Computed properties of PbSnO2Te (I4mm)

PbSnO2Te was derived from PbSnO2Se (I4mm; itself made from Bi2O2Se by substitution) by replacing Se by Te.

Structure relaxed by PBEsol in a DFT program. Relaxed separately: the machine-learned potential SevenNet-l3i5.

Computing times, on virtual CPUs of a shared Intel Xeon (Granite Rapids) server
Method | k-points | One run
PBEsol | 11×11×11 | 1.9 min on 1 CPU
r2SCAN | 11×11×11 | 5.5 min on 1 CPU
SevenNet-l3i5 | n/a | under 1 s on 1 CPU
One run is the wall time to compute the 5-atom cell from scratch, at fixed geometry with those k-points, plus any analysis of its bands, orbitals and charges, which differs between methods.

A machine-learned potential finds that this structure, once disturbed, distorts and gains at least 49 meV per atom. The density of states is a broadened average over interpolated bands, and can be 20% or more from the value at the Fermi level itself.

The crystal is tetragonal, I4mm (No. 107), with a = 3.778 Å, c = 13.489 Å. Its sites are O 4b (0, 1/2, 0.2618); Te 2a (0, 0, 0.9786); Sn 2a (0, 0, 0.3401); Pb 2a (0, 0, 0.6578).

At 0 K, SevenNet-l3i5 finds it unstable, with imaginary vibration in a supercell of 20 atoms (down to 37i cm⁻¹).

Property | PBEsol | SevenNet-l3i5
Formation energy (eV/atom) | −0.914 | −0.919
Volume per atom (Å³) | 19.25 | 19.96
Bulk modulus (GPa) | n/a | 44
Density of states at E_F (states/eV per atom) | 0.30 | n/a

It has no band gap in PBEsol, and the states at the Fermi level are mainly Te p.